Relaxed structures: SrBeF4

In SrBeF4, one Be atom in 8 was replaced by Mg or Ga. All runs used one cell of 48 atoms, in which the atoms and the lattice relaxed.

SrBeF4 (P21/c), relaxed in HSE06:
{"group": "P2_1/c", "cell": {"a": 5.421, "b": 8.201, "c": 8.605, "beta": 127.45}, "sites": [["Be", "4e", 0.4263, 0.5438, 0.6818], ["F", "4e", 0.22, 0.0846, 0.6789], ["F", "4e", 0.2398, 0.6807, 0.5306], ["F", "4e", 0.2904, 0.5374, 0.7971], ["F", "4e", 0.4055, 0.1228, 0.0936], ["Sr", "4e", 0.0206, 0.1934, 0.3278]]}

SrBeF4 (P21/c), relaxed in PBEsol:
{"group": "P2_1/c", "cell": {"a": 5.374, "b": 8.132, "c": 8.542, "beta": 127.41}, "sites": [["Be", "4e", 0.4279, 0.5442, 0.6823], ["F", "4e", 0.2143, 0.0859, 0.6779], ["F", "4e", 0.2375, 0.6822, 0.5294], ["F", "4e", 0.2912, 0.5379, 0.7993], ["F", "4e", 0.4093, 0.125, 0.0945], ["Sr", "4e", 0.0207, 0.1935, 0.3279]]}

SrBeF4 (P21/c), relaxed in r2SCAN:
{"group": "P2_1/c", "cell": {"a": 5.315, "b": 8.208, "c": 8.572, "beta": 127.75}, "sites": [["Be", "4e", 0.4318, 0.5475, 0.6835], ["F", "4e", 0.2064, 0.0888, 0.6793], ["F", "4e", 0.2399, 0.6815, 0.5283], ["F", "4e", 0.3034, 0.5462, 0.8046], ["F", "4e", 0.4102, 0.122, 0.1005], ["Sr", "4e", 0.0354, 0.1908, 0.3332]]}

SrBeF4 (P21/c), relaxed in r2SCAN+D3(BJ):
{"group": "P2_1/c", "cell": {"a": 5.269, "b": 8.205, "c": 8.542, "beta": 127.9}, "sites": [["Be", "4e", 0.4335, 0.5487, 0.6842], ["F", "4e", 0.2014, 0.0894, 0.6791], ["F", "4e", 0.2406, 0.6817, 0.5274], ["F", "4e", 0.3083, 0.5498, 0.8076], ["F", "4e", 0.4104, 0.1217, 0.1031], ["Sr", "4e", 0.0416, 0.1895, 0.3355]]}

SrBeF4 (P21/c), relaxed in LC-ωPBE:
{"group": "P2_1/c", "cell": {"a": 5.417, "b": 8.223, "c": 8.63, "beta": 127.52}, "sites": [["Be", "4e", 0.0734, 0.0453, 0.8186], ["F", "4e", 0.096, 0.6217, 0.407], ["F", "4e", 0.2086, 0.0396, 0.7025], ["F", "4e", 0.2588, 0.1829, 0.9692], ["F", "4e", 0.2825, 0.585, 0.8212], ["Sr", "4e", 0.4768, 0.6923, 0.1714]]}

Mg substituting for Be in SrBeF4 (P21/c), 1 in 8, relaxed in HSE06:
48
Lattice="5.2486 -0.0025 -6.7681 5.7867 -0.0721 6.9993 -5.4621 -8.1876 -0.0754" pbc="T T T"
Sr 4.342 -2.536 -5.583
F 2.548 -4.204 -5.296
F 5.175 -0.26 -4.782
Be 1.211 -4.448 -4.544
F 0.679 -3.249 -3.678
F 1.573 -5.629 -3.608
F 3.812 -2.645 -3.135
F -0.942 -5.422 -2.87
F 4.401 -5.146 -2.707
F -2.494 -7.547 -2.255
F 3.037 -7.583 -2.07
Be 4.061 -3.78 -2.114
Sr 1.729 -1.579 -2.123
Sr 7.145 -1.638 -2.112
F 0.076 -7.963 -1.958
Be -1.311 -7.822 -1.276
F 2.755 -3.832 -1.28
F 5.253 -3.435 -1.161
Be 4.235 -7.946 -1.139
Sr 1.14 -5.784 -1.134
F -0.007 -3.46 -1.015
F 3.764 -0.995 -0.573
F 9.371 -1.152 -0.48
F -1.118 -6.692 -0.243
F 4.426 -6.814 -0.091
F 1.219 -1.415 0.286
F 6.671 -1.581 0.367
F -3.773 -7.096 0.566
F 1.816 -7.29 0.709
Sr 4.444 -2.548 1.132
F 0.32 -4.91 1.338
Be 1.328 -0.251 1.296
F 5.846 -4.759 1.424
Be 6.846 -0.448 1.399
F 2.863 -4.475 1.474
F 5.449 -0.33 2.058
Sr -1.59 -6.605 2.213
Sr 3.839 -6.731 2.33
Be 1.512 -4.515 2.26
F 2.445 -0.518 2.32
F 7.969 -0.808 2.427
F 1.151 -3.123 2.8
F 1.788 -5.596 3.334
F 3.928 -2.418 3.479
Mg 4.537 -3.746 4.611
F 0.352 -7.98 4.881
F 2.862 -3.825 5.502
Sr 1.288 -5.695 5.758

Mg substituting for Be in SrBeF4 (P21/c), 1 in 8, relaxed in PBEsol:
48
Lattice="5.2147 -0.0078 -6.7177 5.7591 -0.0699 6.9547 -5.4288 -8.108 -0.0827" pbc="T T T"
Sr 4.324 -2.522 -5.539
F 2.546 -4.182 -5.267
F 5.132 -0.265 -4.738
Be 1.2 -4.418 -4.518
F 1.563 -5.598 -3.576
F 3.787 -2.596 -3.118
F -0.923 -5.39 -2.851
F 4.394 -5.111 -2.697
F -2.494 -7.468 -2.255
F 3.008 -7.506 -2.065
Be 4.041 -3.741 -2.103
Sr 1.718 -1.567 -2.108
Sr 7.103 -1.619 -2.095
F 0.083 -7.884 -1.954
Be -1.308 -7.738 -1.27
F 2.728 -3.797 -1.271
Be 4.209 -7.875 -1.133
Sr 1.131 -5.727 -1.129
F 5.228 -3.401 -1.137
F 0.01 -3.426 -1.001
F 3.731 -0.995 -0.554
F 9.307 -1.168 -0.472
F -1.11 -6.597 -0.243
F 4.403 -6.738 -0.083
F 1.209 -1.42 0.28
F 6.637 -1.589 0.362
F -3.73 -7.013 0.55
F 1.824 -7.206 0.698
Sr 4.439 -2.529 1.134
F 0.315 -4.865 1.315
Be 1.324 -0.249 1.289
F 5.809 -4.724 1.394
Be 6.815 -0.449 1.393
F 2.866 -4.429 1.464
F 5.412 -0.329 2.052
Sr -1.581 -6.54 2.19
Be 1.508 -4.473 2.247
Sr 3.816 -6.671 2.316
F 2.442 -0.516 2.32
F 7.942 -0.806 2.423
F 1.135 -3.078 2.788
F 1.784 -5.563 3.316
F 6.421 -3.275 3.292
F 3.907 -2.366 3.457
Mg 4.511 -3.706 4.585
F 0.364 -7.904 4.837
F 2.827 -3.787 5.465
Sr 1.271 -5.639 5.715

Mg substituting for Be in SrBeF4 (P21/c), 1 in 8, relaxed in r2SCAN:
48
Lattice="5.1797 0.0316 -6.7535 5.6566 -0.0847 6.9426 -5.3803 -8.1807 -0.0262" pbc="T T T"
Sr 4.209 -2.504 -5.599
F 2.461 -4.219 -5.298
F 5.112 -0.278 -4.743
Be 1.156 -4.461 -4.5
F 1.54 -5.62 -3.553
F 0.644 -3.25 -3.629
F 3.747 -2.637 -3.146
F -0.915 -5.42 -2.772
F 4.325 -5.131 -2.648
F -2.514 -7.468 -2.206
F 2.93 -7.522 -2.059
Be 4.021 -3.739 -2.1
Sr 6.996 -1.609 -2.126
Sr 1.688 -1.545 -2.134
F 0.068 -7.886 -1.954
Be -1.306 -7.756 -1.255
F 2.751 -3.743 -1.209
F 5.232 -3.383 -1.182
Be 4.14 -7.877 -1.142
Sr 1.164 -5.744 -1.068
F 0.05 -3.423 -0.988
F 3.71 -0.961 -0.636
F 9.211 -1.101 -0.545
F -1.12 -6.656 -0.197
F 4.324 -6.752 -0.091
F 6.548 -1.608 0.343
F 1.206 -1.425 0.267
F -3.732 -7.096 0.643
F 1.757 -7.299 0.756
Sr 4.255 -2.537 1.083
Be 1.315 -0.281 1.293
F 0.226 -4.923 1.358
F 5.632 -4.79 1.445
F 2.751 -4.519 1.405
Be 6.731 -0.485 1.376
F 5.354 -0.384 2.071
Be 1.436 -4.516 2.248
Sr 3.785 -6.707 2.327
Sr -1.557 -6.619 2.256
F 2.462 -0.571 2.275
F 7.887 -0.853 2.371
F 1.108 -3.104 2.752
F 1.734 -5.57 3.338
F 3.82 -2.429 3.439
Mg 4.485 -3.728 4.565
F 0.311 -7.929 4.844
F 2.844 -3.786 5.527
Sr 1.304 -5.688 5.766

Mg substituting for Be in SrBeF4 (P21/c), 1 in 8, relaxed in r2SCAN+D3(BJ):
48
Lattice="5.1519 0.0448 -6.7336 5.6152 -0.0908 6.9138 -5.3514 -8.1685 -0.0101" pbc="T T T"
Sr 4.166 -2.493 -5.589
F 2.432 -4.215 -5.288
F 5.078 -0.279 -4.719
Be 1.139 -4.449 -4.475
F 0.642 -3.238 -3.599
F 1.526 -5.608 -3.533
F 3.727 -2.63 -3.14
F -0.914 -5.41 -2.742
F 4.291 -5.118 -2.624
F -2.506 -7.443 -2.194
F 2.904 -7.5 -2.051
Be 3.999 -3.722 -2.088
Sr 6.951 -1.597 -2.123
Sr 1.68 -1.527 -2.132
F 0.075 -7.852 -1.947
Be -1.296 -7.727 -1.247
F 2.742 -3.709 -1.179
F 5.216 -3.369 -1.182
Be 4.114 -7.847 -1.139
Sr 1.172 -5.724 -1.044
F 0.064 -3.419 -0.967
F 9.164 -1.086 -0.562
F 3.698 -0.945 -0.649
F -1.124 -6.633 -0.186
F 4.286 -6.723 -0.089
F 6.504 -1.615 0.34
F 1.206 -1.428 0.264
F -3.72 -7.089 0.665
F 1.73 -7.295 0.77
Sr 4.19 -2.534 1.065
Be 1.303 -0.289 1.291
F 0.197 -4.921 1.37
F 2.711 -4.533 1.372
Be 6.685 -0.496 1.373
F 5.566 -4.781 1.451
F 5.315 -0.401 2.075
Be 1.414 -4.51 2.242
Sr 3.758 -6.694 2.325
Sr -1.549 -6.617 2.263
F 2.455 -0.578 2.264
F 7.846 -0.863 2.358
F 1.096 -3.094 2.731
F 1.72 -5.547 3.342
F 3.787 -2.441 3.419
Mg 4.465 -3.721 4.552
F 0.309 -7.902 4.826
F 2.839 -3.769 5.535
Sr 1.307 -5.674 5.766

Mg substituting for Be in SrBeF4 (P21/c), 1 in 8, relaxed in LC-ωPBE:
48
Lattice="5.2552 0.0041 -6.7927 5.7755 -0.0757 7.0105 -5.4624 -8.2133 -0.0626" pbc="T T T"
Sr 4.337 -2.545 -5.608
F 2.545 -4.226 -5.31
F 5.179 -0.27 -4.799
Be 1.207 -4.468 -4.548
F 0.677 -3.265 -3.674
F 1.573 -5.654 -3.613
F 3.815 -2.64 -3.148
F -0.935 -5.439 -2.864
F 4.4 -5.155 -2.714
F -2.501 -7.559 -2.253
F 3.028 -7.597 -2.075
Be 4.068 -3.778 -2.125
Sr 1.727 -1.574 -2.133
Sr 7.138 -1.634 -2.125
F 0.081 -7.969 -1.961
Be -1.31 -7.83 -1.273
F 2.763 -3.82 -1.276
F 5.266 -3.435 -1.171
Be 4.232 -7.956 -1.141
Sr 1.151 -5.792 -1.128
F 0.004 -3.466 -1.012
F 3.764 -0.986 -0.586
F 9.371 -1.143 -0.492
F -1.122 -6.695 -0.237
F 4.417 -6.813 -0.095
F 1.224 -1.433 0.285
F 6.667 -1.601 0.361
F -3.777 -7.126 0.579
F 1.812 -7.32 0.713
Sr 4.417 -2.556 1.124
F 0.301 -4.933 1.348
Be 1.328 -0.262 1.296
F 5.819 -4.779 1.433
Be 6.842 -0.46 1.392
F 2.851 -4.504 1.47
F 5.443 -0.344 2.06
Sr -1.589 -6.634 2.23
Sr 3.839 -6.755 2.336
Be 1.501 -4.536 2.27
F 2.455 -0.532 2.317
F 7.974 -0.821 2.419
F 1.149 -3.134 2.806
F 1.781 -5.619 3.347
F 3.919 -2.421 3.481
Mg 4.538 -3.754 4.612
F 0.345 -7.992 4.897
F 2.861 -3.827 5.52
Sr 1.29 -5.709 5.78

Ga substituting for Be in SrBeF4 (P21/c), 1 in 8, spin-polarized, relaxed in HSE06:
48
Lattice="5.2292 0.0214 -6.8428 5.7441 -0.1394 7.0583 -5.4 -8.1796 -0.0149" pbc="T T T"
Sr 4.242 -2.527 -5.587
F 2.573 -4.382 -5.427
F 5.147 -0.238 -4.865
Be 1.258 -4.464 -4.596
F 0.951 -3.141 -3.878
F 1.528 -5.615 -3.592
F 3.828 -2.646 -3.146
F -1.004 -5.099 -2.875
F 4.295 -5.176 -2.668
F -2.397 -7.454 -2.248
Sr 7.029 -1.643 -2.212
Sr 1.747 -1.488 -2.208
Be 4.05 -3.783 -2.123
F 0.137 -7.887 -1.98
F 3.057 -7.665 -2.043
Be -1.234 -7.79 -1.257
F 2.776 -3.733 -1.233
F 5.292 -3.472 -1.208
Be 4.256 -7.927 -1.068
Sr 1.31 -5.818 -0.998
F 3.782 -0.998 -0.672
F -0.085 -3.851 -0.65
F 9.358 -1.09 -0.372
F -1.044 -6.726 -0.187
F 4.386 -6.726 -0.086
F 1.185 -1.457 0.241
F 6.621 -1.61 0.327
F -3.723 -7.141 0.598
F 1.838 -7.343 0.822
Sr 4.358 -2.625 1.043
Be 1.302 -0.305 1.26
F 2.728 -4.592 1.388
Be 6.811 -0.527 1.412
F 5.796 -4.83 1.467
F 0.259 -5.125 1.587
F 5.418 -0.449 2.098
Sr -1.572 -6.661 2.279
Be 1.474 -4.572 2.337
F 2.42 -0.59 2.292
Sr 3.884 -6.683 2.385
F 7.963 -0.861 2.425
F 1.075 -3.143 2.759
F 3.68 -2.73 3.33
F 1.876 -5.519 3.497
Ga 4.648 -3.501 4.807
F 0.399 -7.957 5.029
F 2.949 -3.719 5.658
Sr 1.387 -5.722 5.895

Ga substituting for Be in SrBeF4 (P21/c), 1 in 8, spin-polarized, relaxed in PBEsol:
48
Lattice="5.1845 0.03 -6.7921 5.6901 -0.1378 7.0022 -5.3586 -8.1086 -0.0076" pbc="T T T"
Sr 4.198 -2.5 -5.56
F 2.533 -4.33 -5.392
F 5.076 -0.225 -4.825
Be 1.224 -4.429 -4.549
F 0.896 -3.104 -3.815
F 1.525 -5.575 -3.54
F 3.772 -2.62 -3.145
F -0.966 -5.098 -2.82
F 4.283 -5.154 -2.64
F -2.411 -7.364 -2.226
Sr 6.992 -1.626 -2.174
Sr 1.741 -1.478 -2.172
Be 4.035 -3.747 -2.116
F 0.147 -7.807 -1.98
F 3.01 -7.568 -2.038
Be -1.225 -7.699 -1.252
F 2.78 -3.686 -1.19
F 5.291 -3.423 -1.215
Be 4.212 -7.841 -1.064
Sr 1.304 -5.76 -0.989
F 0.011 -3.749 -0.67
F 3.75 -0.986 -0.675
F 9.249 -1.088 -0.39
F -1.023 -6.632 -0.178
F 4.347 -6.643 -0.074
F 1.181 -1.448 0.241
F 6.557 -1.621 0.326
F -3.672 -7.055 0.623
F 1.808 -7.268 0.832
Sr 4.298 -2.615 1.006
F 2.682 -4.561 1.344
Be 1.289 -0.299 1.27
Be 6.739 -0.533 1.413
F 5.698 -4.794 1.461
F 0.204 -5.045 1.558
F 5.336 -0.463 2.092
Sr -1.573 -6.606 2.263
Be 1.436 -4.513 2.313
F 2.406 -0.593 2.306
Sr 3.825 -6.612 2.37
F 7.901 -0.864 2.424
F 1.039 -3.079 2.741
F 3.603 -2.757 3.264
F 1.847 -5.47 3.469
Ga 4.623 -3.462 4.745
F 0.406 -7.886 4.987
F 2.928 -3.703 5.646
Sr 1.382 -5.676 5.851

Ga substituting for Be in SrBeF4 (P21/c), 1 in 8, spin-polarized, relaxed in r2SCAN:
48
Lattice="5.2236 0.1226 -6.884 5.4629 -0.1288 6.8927 -5.3457 -8.2512 0.1429" pbc="T T T"
Sr 4.073 -2.487 -5.661
F 2.417 -4.439 -5.592
F 5.131 -0.241 -4.901
Be 1.201 -4.423 -4.622
F 1.544 -5.477 -3.544
F 3.725 -2.712 -3.226
F -0.887 -5.162 -2.68
F 4.194 -5.205 -2.54
Sr 6.877 -1.559 -2.301
Sr 1.73 -1.424 -2.289
F 2.896 -7.62 -2.147
F -2.436 -7.409 -2.143
Be 3.99 -3.758 -2.128
F 0.105 -7.807 -1.93
F 5.255 -3.391 -1.281
Be -1.247 -7.752 -1.175
F 2.758 -3.614 -1.183
Be 4.069 -7.86 -1.128
Sr 1.396 -5.798 -0.958
F 3.747 -0.922 -0.801
F 9.088 -0.982 -0.651
F -0.008 -3.885 -0.531
F -1.118 -6.715 -0.08
F 4.055 -6.69 -0.119
F 1.151 -1.474 0.134
F 6.438 -1.542 0.208
F -3.756 -7.236 0.788
F 1.603 -7.329 0.927
Sr 4.082 -2.576 0.973
Be 1.255 -0.385 1.207
F 2.453 -4.64 1.286
Be 6.608 -0.487 1.306
F 5.388 -4.856 1.398
F -0.017 -5.067 1.749
F 5.269 -0.482 2.089
F 7.827 -0.817 2.244
F 2.441 -0.716 2.157
Be 1.285 -4.524 2.335
Sr -1.643 -6.748 2.371
Sr 3.703 -6.661 2.367
F 0.956 -3.053 2.665
F 6.415 -3.152 2.848
F 3.487 -2.87 3.276
F 1.755 -5.402 3.521
Ga 4.516 -3.52 4.74
F 0.226 -7.932 5.055
F 2.866 -3.654 5.681
Sr 1.313 -5.725 5.921

Ga substituting for Be in SrBeF4 (P21/c), 1 in 8, spin-polarized, relaxed in r2SCAN+D3(BJ):
48
Lattice="5.2163 0.1376 -6.8802 5.3824 -0.1225 6.8337 -5.319 -8.2526 0.1754" pbc="T T T"
Sr 4.032 -2.477 -5.664
F 2.396 -4.447 -5.608
F 5.122 -0.251 -4.892
Be 1.198 -4.406 -4.622
F 1.554 -5.429 -3.523
F 3.699 -2.72 -3.238
F -0.859 -5.172 -2.628
F 4.18 -5.204 -2.52
Sr 6.816 -1.539 -2.333
Sr 1.715 -1.416 -2.307
F 2.848 -7.601 -2.167
F -2.444 -7.399 -2.119
Be 3.968 -3.752 -2.13
F 0.091 -7.783 -1.921
F 5.233 -3.371 -1.295
Be -1.254 -7.74 -1.157
F 2.739 -3.598 -1.186
Be 4.02 -7.841 -1.149
Sr 1.396 -5.787 -0.955
F 3.728 -0.914 -0.824
F 9.014 -0.97 -0.724
F 0.005 -3.881 -0.494
F -1.14 -6.704 -0.062
F 3.984 -6.686 -0.13
F 1.136 -1.468 0.108
F 6.393 -1.515 0.171
F -3.763 -7.239 0.829
F 1.549 -7.306 0.942
Sr 4.041 -2.572 0.952
Be 1.239 -0.398 1.193
F 2.408 -4.639 1.261
Be 6.549 -0.469 1.273
F 5.299 -4.858 1.367
F -0.06 -5.061 1.766
F 2.434 -0.729 2.125
F 5.226 -0.487 2.078
F 7.778 -0.792 2.197
Be 1.251 -4.51 2.317
Sr -1.651 -6.755 2.385
Sr 3.658 -6.652 2.352
F 0.924 -3.033 2.626
F 6.335 -3.108 2.736
F 3.436 -2.874 3.254
F 1.733 -5.366 3.511
Ga 4.468 -3.517 4.712
F 0.177 -7.914 5.028
F 2.827 -3.631 5.662
Sr 1.285 -5.721 5.896

Ga substituting for Be in SrBeF4 (P21/c), 1 in 8, spin-polarized, relaxed in LC-ωPBE:
48
Lattice="5.2346 0.044 -6.8702 5.6954 -0.1456 7.0452 -5.3919 -8.2132 0.0224" pbc="T T T"
Sr 4.206 -2.53 -5.622
F 2.544 -4.417 -5.471
F 5.15 -0.247 -4.884
Be 1.246 -4.481 -4.6
F 0.968 -3.145 -3.888
F 1.525 -5.632 -3.591
F 3.821 -2.641 -3.166
F -0.978 -5.097 -2.846
F 4.266 -5.181 -2.667
F -2.399 -7.456 -2.235
Sr 7.008 -1.633 -2.233
Sr 1.744 -1.47 -2.227
F 3.034 -7.674 -2.062
Be 4.049 -3.774 -2.134
F 0.144 -7.884 -1.966
Be -1.23 -7.792 -1.241
F 2.787 -3.7 -1.216
F 5.305 -3.469 -1.229
Be 4.232 -7.921 -1.072
Sr 1.338 -5.82 -0.975
F 3.78 -0.975 -0.699
F -0.075 -3.869 -0.638
F 9.319 -1.055 -0.411
F -1.056 -6.725 -0.167
F 4.336 -6.71 -0.094
F 1.182 -1.485 0.226
F 6.587 -1.625 0.31
F -3.73 -7.19 0.639
F 1.8 -7.377 0.845
Sr 4.277 -2.628 1.022
Be 1.295 -0.336 1.253
F 2.669 -4.629 1.363
Be 6.777 -0.539 1.394
F 5.714 -4.851 1.468
F 0.202 -5.138 1.622
F 5.387 -0.471 2.1
Sr -1.586 -6.704 2.307
Be 1.434 -4.582 2.349
F 2.435 -0.632 2.269
Sr 3.863 -6.697 2.391
F 7.946 -0.869 2.398
F 1.048 -3.139 2.751
F 3.638 -2.801 3.325
F 1.856 -5.514 3.518
Ga 4.636 -3.503 4.802
F 0.376 -7.963 5.058
F 2.958 -3.704 5.686
Sr 1.394 -5.733 5.933
